Relaxed structures: ZrWAl6

One point defect at a time was put into strained ZrWAl6: Zr-on-Al antisite (next to 8 Al, 2 W and 2 Zr); Zr-on-Al antisite (next to 8 Al, 3 W and 1 Zr); H interstitial. The perfect cell has 24 atoms. Its lattice was held, and the atoms relaxed.

ZrWAl6 (C2/m), under +1% of biaxial strain in the (001) plane ({101} on the underlying tetragonal axes), relaxed in PBEsol (VASP):
{"group": "C2/m", "cell": {"a": 9.49, "b": 3.883, "c": 7.665, "beta": 114.19}, "sites": [["Al", "4i", 0.0046, 0.5, 0.7435], ["Al", "4i", 0.2488, 0, 0.8691], ["Al", "4i", 0.2491, 0, 0.3775], ["W", "2c", 0, 0, 0.5], ["Zr", "2a", 0, 0, 0]]}

A neutral Zr-on-Al antisite (next to 8 Al, 2 W and 2 Zr) in ZrWAl6 (C2/m), under +1% of biaxial strain in the (001) plane ({101} on the underlying tetragonal axes), 24-atom cell, relaxed in PBEsol (VASP):
24
Lattice="-2.1866 -7.1872 -0.0049 -6.5972 3.5937 -0.0049 2.9143 1.1923 -6.9889" pbc="T T T"
Zr -0.767 -2.435 -6.941
Zr -2.254 1.199 -6.941
Al -3.305 -3.455 -6.074
Al -4.779 0.148 -6.074
Al 0.278 0.114 -6.054
Al -0.779 -4.567 -5.228
Al -3.756 2.711 -5.228
Al -2.329 -0.953 -5.034
Al -4.808 -1.967 -4.402
Al 0.36 -1.974 -4.349
Al -1.127 1.661 -4.349
W -2.092 -3.165 -3.524
W 1.444 0.591 -3.506
W -3.71 0.791 -3.524
Al -4.724 -4.036 -2.652
Al -6.198 -0.432 -2.652
Al -1.032 -0.422 -2.679
Zr -3.52 -1.44 -1.911
Al -2.125 -5.084 -1.785
Al -5.079 2.137 -1.785
Al -1.084 -2.595 -0.924
Al -6.191 -2.533 -0.898
Al -2.592 1.091 -0.924
Zr -0.027 -0.011 -0.033

A neutral Zr-on-Al antisite (next to 8 Al, 3 W and 1 Zr) in ZrWAl6 (C2/m), under +1% of biaxial strain in the (001) plane ({101} on the underlying tetragonal axes), 24-atom cell, relaxed in PBEsol (VASP):
24
Lattice="-2.1866 -7.1872 -0.0049 -6.5972 3.5937 -0.0049 2.9143 1.1923 -6.9889" pbc="T T T"
Zr -0.733 -2.394 -6.961
Zr -2.201 1.194 -6.961
Zr 2.909 1.19 -6.983
Al -3.292 -3.436 -6.115
Al -4.756 0.143 -6.115
Al 0.306 0.125 -6.02
Al -0.76 -4.522 -5.204
Al -2.441 -0.999 -5.224
Al -3.712 2.693 -5.204
Al 0.47 -2.042 -4.381
Al -1.096 1.786 -4.381
Al -4.808 -1.967 -4.32
W -2.139 -3.075 -3.477
W -7.275 -2.976 -3.497
W -3.68 0.694 -3.477
Zr -1.153 -0.472 -2.818
Al -4.725 -4.052 -2.606
Al -6.21 -0.422 -2.606
Al -3.623 -1.482 -1.85
Al -2.157 -5.11 -1.799
Al -5.12 2.133 -1.799
Al -1.096 -2.556 -0.871
Al -6.196 -2.535 -0.93
Al -2.573 1.055 -0.871

A neutral H interstitial in ZrWAl6 (C2/m), under +1% of biaxial strain in the (001) plane ({101} on the underlying tetragonal axes), 24-atom cell, relaxed in PBEsol (VASP):
25
Lattice="-2.1866 -7.1872 -0.0049 -6.5972 3.5937 -0.0049 2.9143 1.1923 -6.9889" pbc="T T T"
Zr -0.733 -2.411 -6.992
Zr -2.213 1.206 -6.992
Al -3.311 -3.448 -6.078
Al -4.778 0.138 -6.078
Al 0.31 0.127 -6.027
Al -0.809 -4.514 -5.17
Al -2.299 -0.941 -5.243
Al -3.741 2.653 -5.17
Al -4.791 -1.96 -4.35
Al 0.355 -1.978 -4.349
Al -1.133 1.66 -4.349
W -2.216 -2.938 -3.487
W -3.64 0.543 -3.487
W 1.44 0.589 -3.497
Al -4.753 -4.036 -2.651
Al -6.219 -0.453 -2.651
Al -1.088 -0.445 -2.714
Al -2.144 -5.067 -1.829
Al -3.673 -1.502 -1.798
Al -5.081 2.111 -1.829
Al -1.084 -2.599 -0.914
Al -6.222 -2.545 -0.929
Al -2.595 1.095 -0.914
H -1.593 -0.652 -0.833
Zr -0.003 -0.001 0
